Mg6SiSnGe (Imm2)

This crystal was built from Mg6SiGe2 (Immm) by replacing 50% of the Ge by Sn in an ordered pattern.

The geometry is from PBE (VASP, 500 eV cutoff) under symmetry constraints. Single-point runs followed with the hybrid HSE06@PBE (GPAW). Values from the machine-learned potential MACE-MPA-0+D3(BJ) follow a separate relaxation.

Computing times, on virtual CPUs of a shared server
Method | k-points | One run
PBE (VASP) | 5×5×5 | not given
MS2 (GPAW) | 5×5×5 | 8.2 min on 6 CPUs
HSE06@PBE (GPAW) | 3×3×3 | 6.4 min on 2 CPUs
MACE-MPA-0+D3(BJ) | n/a | under 1 s on 1 CPU
One run is the wall time to compute the 9-atom cell from scratch, at fixed geometry with those k-points, plus any analysis of its bands, orbitals and charges, which differs between methods.

The HSE06@PBE k-mesh misses a band edge, which was reached by a step of 0.08 eV along the PBE bands.

Band gap (eV): PBE gives 0.08, HSE06@PBE gives 0.54
Formation energy (eV/atom): PBE gives −0.194, MACE-MPA-0+D3(BJ) gives −0.192
Volume per atom (Å³): PBE gives 23.19, MACE-MPA-0+D3(BJ) gives 22.02
Bulk modulus (GPa): PBE gives 48, MACE-MPA-0+D3(BJ) gives 57
Shear modulus (GPa): PBE gives 38, MACE-MPA-0+D3(BJ) gives 31

Local-orbital PBE in the program CP2K has no result, as it failed a test of convergence.

At 0 K, PBE finds no imaginary vibration at the zone centre. Its PBE energy of mixing from Mg6SiGe2 and Mg6SiSn2 in the Immm structure is +7 meV/atom.

data_Mg6SiSnGe
_symmetry_space_group_name_H-M 'Imm2'
_symmetry_Int_Tables_number 44
_cell_length_a 4.624
_cell_length_b 6.535
_cell_length_c 13.816
_cell_angle_alpha 90
_cell_angle_beta 90
_cell_angle_gamma 90
loop_
_atom_site_label
_atom_site_fract_x
_atom_site_fract_y
_atom_site_fract_z
Mg1 0 0.2579 0.5051
Mg2 0 0.2365 0.8344
Mg3 0 0.2552 0.1606
Si1 0 0 0.0009
Sn1 0 0 0.3333
Ge1 0 0 0.6658